Relaxed structures: SnInSbTe4

In a sheet of SnInSbTe4, every Sb atom was replaced by Sc or Bi. Each began in the structure of SnInSbTe4, and the atoms and the in-plane lattice relaxed within its symmetry.

A sheet of SnInSbTe4, relaxed in r2SCAN (VASP):
7
Lattice="4.3438 0 0 -2.1719 3.7618 0 0 0 23.8987" pbc="T T F"
Te 0 0 6.533
Sb 0 2.508 8.185
Te 2.172 1.254 10.173
Sn 0 0 12.055
Te 0 2.508 13.939
In 2.172 1.254 15.923
Te 0 0 17.36

A sheet of SnInScTe4, unstable to distortion according to a learned potential, relaxed in r2SCAN (VASP):
7
Lattice="4.2925 0 0 -2.1462 3.7174 0 0 0 23.896" pbc="T T F"
Te 0 0 6.735
Sc 0 2.478 8.169
Te 2.146 1.239 10.042
Sn 0 0 12.025
Te 0 2.478 13.912
In 2.146 1.239 15.913
Te 0 0 17.375

A sheet of SnInScTe4, unstable to distortion according to a learned potential, relaxed in PBEsol (GPAW):
7
Lattice="4.2206 0 0 -2.1103 3.6552 0 0 0 23.896" pbc="T T F"
Te 0 0 6.779
Sc 0 2.437 8.22
Te 2.11 1.218 10.054
Sn 0 0 12.024
Te 0 2.437 13.894
In 2.11 1.218 15.862
Te 0 0 17.339

A sheet of SnInBiTe4, unstable to distortion according to a learned potential, relaxed in r2SCAN (VASP):
7
Lattice="4.3829 0 0 -2.1914 3.7957 0 0 0 24.2306" pbc="T T F"
Te 0 0 6.604
Bi 0 2.53 8.314
Te 2.191 1.265 10.402
Sn 0 0 12.271
Te 0 2.53 14.131
In 2.191 1.265 16.109
Te 0 0 17.528
